Relaxed structures: PdGe

In PdGe, every Ge atom was replaced by Al, Si or Sn. Each began in the structure of PdGe, and the atoms and the lattice relaxed within its symmetry.

PdGe (Pnma), relaxed in AM05 (SIESTA):
{"group": "Pnma", "cell": {"a": 5.826, "b": 3.474, "c": 6.295}, "sites": [["Ge", "4c", 0.1836, 0.25, 0.4248], ["Pd", "4c", 0.0055, 0.25, 0.812]]}

PdAl (Pnma), relaxed in AM05 (SIESTA):
{"group": "Pnma", "cell": {"a": 4.947, "b": 4.398, "c": 5.228}, "sites": [["Al", "4c", 0.1096, 0.25, 0.3772], ["Pd", "4c", 0.1207, 0.25, 0.8768]]}

PdSi (Pnma), relaxed in AM05 (SIESTA):
{"group": "Pnma", "cell": {"a": 5.562, "b": 3.392, "c": 6.142}, "sites": [["Pd", "4c", 0.0062, 0.25, 0.8119], ["Si", "4c", 0.174, 0.25, 0.4288]]}

PdSn (Pnma), relaxed in AM05 (SIESTA):
{"group": "Pnma", "cell": {"a": 6.137, "b": 3.998, "c": 6.231}, "sites": [["Pd", "4c", 0.0142, 0.25, 0.818], ["Sn", "4c", 0.1856, 0.25, 0.3988]]}

PdSi (Pnma), held on the lattice of PdGe, relaxed in r2SCAN (VASP):
{"group": "Pnma", "cell": {"a": 5.753, "b": 3.579, "c": 6.275}, "sites": [["Pd", "4c", 0.0049, 0.75, 0.1957], ["Si", "4c", 0.1803, 0.25, 0.4264]]}

PdSi (Pnma), held on the lattice of PdGe, relaxed in PBEsol (VASP):
{"group": "Pnma", "cell": {"a": 5.717, "b": 3.569, "c": 6.206}, "sites": [["Pd", "4c", 0.0008, 0.75, 0.1934], ["Si", "4c", 0.1815, 0.25, 0.4238]]}

PdSi (Pnma), held on the lattice of PdGe, relaxed in AM05 (SIESTA):
{"group": "Pnma", "cell": {"a": 5.826, "b": 3.473, "c": 6.297}, "sites": [["Pd", "4c", 0.0003, 0.25, 0.8074], ["Si", "4c", 0.1805, 0.25, 0.4286]]}
